Crystal record: In2Sc3Al3N8 (Pm)

This crystal was built from In2Ga3Al3N8 (Pm; itself made from InGa3N4 by substitution) by replacing Ga by Sc.

Method
The geometry is from PBE (VASP, 520 eV cutoff) under symmetry constraints. Values from the machine-learned potential PET-OMat-S follow a separate relaxation.

Computing times, on virtual CPUs of a shared server
Method | k-points | One run
PBE (VASP) | 5×8×3 | 5.9 min on 2 CPUs
PET-OMat-S | n/a | under 1 s on 1 CPU
One run is the wall time to compute the 16-atom cell from scratch, at fixed geometry with those k-points, plus any analysis of its bands, orbitals and charges, which differs between methods.

Properties
Property | PBE | PET-OMat-S
Band gap (eV) | 1.72 | n/a
Formation energy (eV/atom) | −1.055 | −1.111
Volume per atom (Å³) | 13.28 | 13.26
Bulk modulus (GPa) | n/a | 144
Harmonic-mean electron mass (m_e) | 0.287 | n/a
Harmonic-mean hole mass (m_e) | 0.68 | n/a

In PBE the gap is direct; the valence edge is mainly N p; the conduction edge is mainly N s and In s.

Stability
At 0 K, PET-OMat-S finds no imaginary vibration in a supercell of 32 atoms.

Structure
The crystal is monoclinic (Pm). Its primitive cell in extended XYZ format, in Å:
16
Lattice="-0.0148 0 -5.9934 0 -3.3793 0 -10.493 0 -0.0206" pbc="T T T"
N -0.666 -1.69 -1.008
N -5.735 -1.69 -1.132
N -3.3 0 -5.887
N -8.21 0 -5.874
N -0.89 0 -4.002
N -5.863 0 -3.836
N -3.347 -1.69 -3.142
N -8.339 -1.69 -3.166
Al -2.801 0 -4.026
Al -7.76 0 -3.993
Al -5.26 -1.69 -3.01
Sc -2.788 -1.69 -1.025
Sc -7.822 -1.69 -1.074
Sc -5.366 0 -5.936
In -10.478 0 -5.945
In -0.038 -1.69 -3.039

Sc has 4 N at 2.07 to 2.19 Å; Al has 4 N at 1.90 to 1.98 Å; In has 4 N at 2.12 to 2.27 Å.